Relaxed structures: C26H12F6N2S4

In C26H12F6N2S4, every N atom was replaced by P, As, Sb or Bi. Each began in the structure of C26H12F6N2S4, and the atoms and the lattice relaxed within its symmetry.

C26H12F6N2S4 (P-1), relaxed in rVV10 (our DFT code):
{"group": "P-1", "cell": {"a": 6.034, "b": 8.068, "c": 23.233, "alpha": 99.31, "beta": 92.85, "gamma": 97.39}, "sites": [["C", "2i", 0.0411, 0.2058, 0.12], ["C", "2i", 0.042, 0.1778, 0.2222], ["C", "2i", 0.0571, 0.7721, 0.8264], ["C", "2i", 0.0584, 0.5573, 0.3066], ["C", "2i", 0.0655, 0.7365, 0.9319], ["C", "2i", 0.0701, 0.4872, 0.3583], ["C", "2i", 0.0788, 0.3041, 0.8027], ["C", "2i", 0.1394, 0.5724, 0.6251], ["C", "2i", 0.1455, 0.2587, 0.8556], ["C", "2i", 0.1585, 0.4498, 0.7176], ["C", "2i", 0.169, 0.7875, 0.4889], ["C", "2i", 0.1906, 0.6479, 0.5747], ["C", "2i", 0.2316, 0.3987, 0.7721], ["C", "2i", 0.2402, 0.1334, 0.1155], ["C", "2i", 0.2402, 0.1022, 0.2185], ["C", "2i", 0.3347, 0.0396, 0.2685], ["C", "2i", 0.338, 0.0823, 0.1642], ["C", "2i", 0.3495, 0.871, 0.417], ["C", "2i", 0.3676, 0.306, 0.8789], ["C", "2i", 0.3741, 0.7352, 0.5039], ["C", "2i", 0.3886, 0.9337, 0.3636], ["C", "2i", 0.4301, 0.0788, 0.6708], ["C", "2i", 0.4378, 0.2597, 0.9366], ["C", "2i", 0.4537, 0.4465, 0.7968], ["C", "2i", 0.462, 0.021, 0.7244], ["C", "2i", 0.4785, 0.5997, 0.1506], ["F", "2i", 0.0264, 0.425, 0.0625], ["F", "2i", 0.0411, 0.8392, 0.983], ["F", "2i", 0.2903, 0.7309, 0.9273], ["F", "2i", 0.3351, 0.7168, 0.0529], ["F", "2i", 0.3511, 0.3514, 0.9826], ["F", "2i", 0.3651, 0.0914, 0.9388], ["H", "2i", 0.0248, 0.1871, 0.8788], ["H", "2i", 0.0363, 0.8025, 0.7364], ["H", "2i", 0.0938, 0.7347, 0.2151], ["H", "2i", 0.2056, 0.6111, 0.2873], ["H", "2i", 0.2117, 0.7165, 0.823], ["H", "2i", 0.2255, 0.4821, 0.3835], ["H", "2i", 0.2817, 0.1318, 0.6579], ["H", "2i", 0.3074, 0.5605, 0.1318], ["H", "2i", 0.3167, 0.1144, 0.0739], ["H", "2i", 0.3399, 0.0254, 0.7573], ["H", "2i", 0.4258, 0.4753, 0.2245], ["H", "2i", 0.4896, 0.0228, 0.1595], ["N", "2i", 0.1538, 0.8627, 0.4411], ["N", "2i", 0.3886, 0.6592, 0.5517], ["S", "2i", 0.0218, 0.2632, 0.461], ["S", "2i", 0.1808, 0.0239, 0.3298], ["S", "2i", 0.3514, 0.5431, 0.6746], ["S", "2i", 0.4364, 0.216, 0.5469]]}

C26H12F6P2S4 (P-1), relaxed in r2SCAN+D3(BJ) (VASP):
{"group": "P-1", "cell": {"a": 6.265, "b": 8.3, "c": 22.683, "alpha": 81.5, "beta": 82.48, "gamma": 82.36}, "sites": [["C", "2i", 0.0468, 0.0577, 0.7825], ["C", "2i", 0.0484, 0.9181, 0.8831], ["C", "2i", 0.0489, 0.0415, 0.1697], ["C", "2i", 0.0584, 0.1899, 0.0658], ["C", "2i", 0.069, 0.4973, 0.1898], ["C", "2i", 0.0698, 0.7529, 0.7031], ["C", "2i", 0.0801, 0.872, 0.6522], ["C", "2i", 0.1222, 0.0606, 0.3637], ["C", "2i", 0.1393, 0.2714, 0.2725], ["C", "2i", 0.1399, 0.5963, 0.1382], ["C", "2i", 0.1461, 0.7233, 0.5056], ["C", "2i", 0.1788, 0.9445, 0.4142], ["C", "2i", 0.2136, 0.3766, 0.2188], ["C", "2i", 0.2418, 0.1199, 0.7861], ["C", "2i", 0.2438, 0.9763, 0.8876], ["C", "2i", 0.3251, 0.5404, 0.5894], ["C", "2i", 0.3321, 0.2318, 0.7365], ["C", "2i", 0.3389, 0.0765, 0.8396], ["C", "2i", 0.3575, 0.5768, 0.1148], ["C", "2i", 0.3587, 0.7627, 0.4981], ["C", "2i", 0.3729, 0.4313, 0.6424], ["C", "2i", 0.4311, 0.358, 0.1939], ["C", "2i", 0.4341, 0.6818, 0.0587], ["C", "2i", 0.4512, 0.5875, 0.3248], ["C", "2i", 0.4755, 0.6986, 0.2718], ["C", "2i", 0.4971, 0.5429, 0.8575], ["F", "2i", 0.0275, 0.6495, 0.9359], ["F", "2i", 0.0393, 0.1459, 0.0119], ["F", "2i", 0.2733, 0.1876, 0.0702], ["F", "2i", 0.3471, 0.3315, 0.9512], ["F", "2i", 0.3613, 0.6446, 0.0091], ["F", "2i", 0.3639, 0.8444, 0.0609], ["H", "2i", 0.0263, 0.6881, 0.116], ["H", "2i", 0.0312, 0.9133, 0.2583], ["H", "2i", 0.1, 0.4859, 0.792], ["H", "2i", 0.2004, 0.0868, 0.173], ["H", "2i", 0.2119, 0.6872, 0.7217], ["H", "2i", 0.2297, 0.9063, 0.6266], ["H", "2i", 0.3121, 0.5203, 0.3385], ["H", "2i", 0.3194, 0.9465, 0.9288], ["H", "2i", 0.3295, 0.5597, 0.8766], ["H", "2i", 0.3566, 0.7247, 0.24], ["H", "2i", 0.4548, 0.7378, 0.786], ["H", "2i", 0.4879, 0.124, 0.8442], ["P", "2i", 0.071, 0.5734, 0.565], ["P", "2i", 0.4321, 0.9143, 0.4389], ["S", "2i", 0.0144, 0.1712, 0.5462], ["S", "2i", 0.182, 0.3055, 0.6775], ["S", "2i", 0.3238, 0.1443, 0.3137], ["S", "2i", 0.4813, 0.3435, 0.4499]]}
